Crystal record: AuAgHg6 (R-3m)

AuAgHg6 was modelled from AuAgTl6 (R-3m; itself made from AgGa3 by substitution) by replacing Tl by Hg.

VASP relaxed the cell in PBE, with PBE PAW potentials (Ag, Au, Hg), a 450 eV cutoff, Gaussian smearing of 0.1 eV.

Computing times, on virtual CPUs of a shared server
Method | k-points | One run
PBE (VASP) | 7×7×7 | 3.5 min on 1 CPU
r2SCAN (VASP) | 7×7×7 | 5.3 min on 6 CPUs
One run is the wall time to compute the 8-atom cell from scratch, at fixed geometry with those k-points, plus any analysis of its bands, orbitals and charges, which differs between methods.

The cell's proportions changed by 54% as it relaxed. A machine-learned potential finds that this structure, once disturbed, distorts and gains at least 27 meV per atom. The density of states is a broadened average over interpolated bands, and can be 20% or more from the value at the Fermi level itself.

data_AuAgHg6
_symmetry_space_group_name_H-M 'R-3m'
_symmetry_Int_Tables_number 166
_cell_length_a 4.594
_cell_length_b 4.594
_cell_length_c 33.711
_cell_angle_alpha 90
_cell_angle_beta 90
_cell_angle_gamma 120
loop_
_atom_site_label
_atom_site_fract_x
_atom_site_fract_y
_atom_site_fract_z
Ag1 0 0 0
Au1 0 0 0.5
Hg1 0 0 0.3692
Hg2 0 0 0.1313
Hg3 0 0 0.2503

Property | PBE
Formation energy (eV/atom) | 0.092
Volume per atom (Å³) | 25.67
Density of states at E_F (states/eV per atom) | 0.32

It has no band gap in PBE. The machine-learned potential PET-OMAD-S has no result, as it relaxes the crystal to another structure.

In PBE it is unstable against its elements.